Relaxed structures: RuCo2Ni

Films of RuCo2Ni with (11-20) faces were cut to different thicknesses. Each has the bulk's composition, and bare surfaces. The in-plane lattice was held at the bulk's, and all atoms relaxed.

RuCo2Ni (R3m), spin-polarized, relaxed in PBEsol:
{"group": "R3m", "cell": {"a": 2.536, "c": 24.337}, "sites": [["Co", "3a", 0, 0, 0.4971], ["Co", "3a", 0, 0, 0.7509], ["Ni", "3a", 0, 0, 0.0027], ["Ru", "3a", 0, 0, 0.2494]]}

RuCo2Ni (R3m), spin-polarized, relaxed in r2SCAN (doubtful):
{"group": "R3m", "cell": {"a": 2.558, "c": 24.793}, "sites": [["Co", "3a", 0, 0, 0.497], ["Co", "3a", 0, 0, 0.7501], ["Ni", "3a", 0, 0, 0.0029], ["Ru", "3a", 0, 0, 0.25]]}

The (11-20) surface of RuCo2Ni (R3m), 3.8 Å film, spin-polarized, relaxed in PBEsol:
12
Lattice="8.2436 0 0 -0.7802 4.3226 0 0 0 15.536" pbc="T T F"
Co 4.183 0.027 6.638
Ru 1.875 1.074 6.559
Ni 7.802 2.153 6.619
Co 5.582 3.233 6.659
Co 5.983 1.048 7.768
Co 3.771 2.178 7.768
Ru 1.491 3.255 7.768
Ni 7.408 4.32 7.768
Co 4.183 0.027 8.898
Ni 7.802 2.153 8.917
Co 5.582 3.233 8.877
Ru 1.875 1.074 8.977

The (11-20) surface of RuCo2Ni (R3m), 3.8 Å film, spin-polarized, relaxed in r2SCAN (doubtful):
12
Lattice="8.3959 0.0148 0 -0.7868 4.3594 0 0 0 15.536" pbc="T T F"
Ru 1.927 1.126 6.567
Ni 7.913 2.179 6.625
Co 4.263 0.029 6.661
Co 5.703 3.256 6.674
Ni 8.346 0.019 7.768
Co 6.138 1.017 7.768
Co 3.887 2.212 7.768
Ru 1.444 3.302 7.768
Co 4.263 0.029 8.875
Ni 7.913 2.179 8.911
Co 5.703 3.256 8.862
Ru 1.927 1.126 8.969

The (11-20) surface of RuCo2Ni (R3m), 5.1 Å film, spin-polarized, relaxed in PBEsol:
16
Lattice="8.2436 0 0 -0.7802 4.3226 0 0 0 16.804" pbc="T T F"
Ru 1.893 1.074 6.566
Ni 7.78 2.161 6.641
Co 4.195 0.001 6.689
Co 5.584 3.247 6.73
Ni 8.202 0.004 7.703
Co 3.778 2.161 7.721
Ru 1.472 3.237 7.656
Co 5.973 1.084 7.754
Co 5.583 3.245 9.05
Ru 1.862 1.075 9.148
Ni 7.812 2.166 9.101
Co 3.388 4.322 9.083
Co 5.974 1.086 10.074
Co 3.805 2.162 10.115
Ru 1.503 3.235 10.238
Ni 7.39 4.322 10.163

The (11-20) surface of RuCo2Ni (R3m), 5.1 Å film, spin-polarized, relaxed in r2SCAN (doubtful):
16
Lattice="8.3959 0.0148 0 -0.7868 4.3594 0 0 0 16.804" pbc="T T F"
Ru 1.897 1.084 6.506
Co 4.265 0.016 6.73
Ni 7.904 2.199 6.663
Co 5.715 3.298 6.74
Ni 8.36 0.031 7.675
Co 6.082 1.105 7.747
Co 3.881 2.17 7.718
Ru 1.515 3.249 7.673
Ru 1.909 1.069 9.131
Ni 7.966 2.21 9.129
Co 5.689 3.285 9.057
Co 3.487 4.35 9.086
Ni 8.297 0.019 10.141
Co 6.108 1.119 10.064
Co 3.872 2.195 10.074
Ru 1.504 3.264 10.298

The (11-20) surface of RuCo2Ni (R3m), 6.3 Å film, spin-polarized, relaxed in PBEsol:
20
Lattice="8.2436 0 0 -0.7802 4.3226 0 0 0 18.072" pbc="T T F"
Ru 1.878 1.078 6.536
Co 4.217 0.016 6.67
Ni 7.764 2.147 6.657
Co 5.585 3.238 6.734
Ru 1.495 3.248 7.628
Ni 8.199 0.006 7.735
Co 5.97 1.066 7.802
Co 3.779 2.152 7.751
Ru 1.877 1.083 9.036
Ni 7.81 2.176 9.036
Co 5.58 3.258 9.036
Co 3.373 4.319 9.036
Ni 8.199 0.006 10.337
Co 5.97 1.066 10.27
Co 3.779 2.152 10.321
Ru 1.495 3.248 10.444
Co 5.585 3.238 11.338
Co 4.217 0.016 11.402
Ni 7.764 2.147 11.415
Ru 1.878 1.078 11.536

The (11-20) surface of RuCo2Ni (R3m), 6.3 Å film, spin-polarized, relaxed in r2SCAN (doubtful):
20
Lattice="8.3959 0.0148 0 -0.7868 4.3594 0 0 0 18.072" pbc="T T F"
Ru 1.909 1.084 6.512
Co 4.287 0.048 6.695
Ni 7.906 2.17 6.657
Co 5.704 3.284 6.739
Ru 1.508 3.269 7.614
Ni 7.572 4.367 7.724
Co 6.101 1.084 7.784
Co 3.85 2.205 7.768
Co 4.248 0.008 9.036
Ru 1.912 1.057 9.036
Ni 7.952 2.198 9.036
Co 5.69 3.314 9.036
Co 6.101 1.084 10.288
Co 3.85 2.205 10.304
Ni 7.572 4.367 10.348
Ru 1.508 3.269 10.458
Co 5.704 3.284 11.333
Co 4.287 0.048 11.377
Ni 7.906 2.17 11.415
Ru 1.909 1.084 11.56

The (11-20) surface of RuCo2Ni (R3m), 7.6 Å film, spin-polarized, relaxed in PBEsol:
24
Lattice="8.2436 0 0 -0.7802 4.3226 0 0 0 19.34" pbc="T T F"
Ru 1.879 1.077 6.544
Co 4.222 0.026 6.688
Ni 7.763 2.135 6.657
Co 5.588 3.245 6.765
Ru 1.485 3.247 7.6
Co 5.977 1.064 7.804
Co 3.781 2.17 7.753
Ni 7.421 4.316 7.765
Co 3.388 4.32 9.049
Ru 1.878 1.083 9.063
Ni 7.801 2.169 9.054
Co 5.573 3.244 9.077
Ni 8.192 0.008 10.286
Co 5.963 1.083 10.263
Co 3.778 2.158 10.291
Ru 1.487 3.244 10.277
Co 5.586 3.226 11.536
Co 4.171 0.009 11.587
Ni 7.811 2.154 11.575
Ru 1.875 1.086 11.74
Co 5.978 1.084 12.575
Co 3.832 2.188 12.652
Ni 7.373 4.296 12.683
Ru 1.489 3.239 12.796

The (11-20) surface of RuCo2Ni (R3m), 7.6 Å film, spin-polarized, relaxed in r2SCAN (doubtful):
24
Lattice="8.3959 0.0148 0 -0.7868 4.3594 0 0 0 19.34" pbc="T T F"
Ru 1.904 1.074 6.469
Co 4.283 0.052 6.739
Ni 7.902 2.174 6.678
Co 5.704 3.288 6.768
Ru 1.503 3.265 7.629
Co 3.854 2.203 7.742
Ni 7.57 4.372 7.746
Co 6.103 1.079 7.806
Ru 1.918 1.076 9.003
Ni 7.942 2.209 9.049
Co 5.693 3.297 9.069
Co 3.478 4.359 9.085
Ni 8.335 0.029 10.291
Co 6.087 1.117 10.271
Co 3.871 2.179 10.255
Ru 1.525 3.256 10.337
Co 5.709 3.258 11.534
Co 4.248 0.023 11.598
Ni 7.963 2.192 11.594
Ru 1.897 1.085 11.711
Co 6.098 1.108 12.572
Co 3.889 2.232 12.601
Ni 7.508 4.354 12.662
Ru 1.511 3.254 12.871
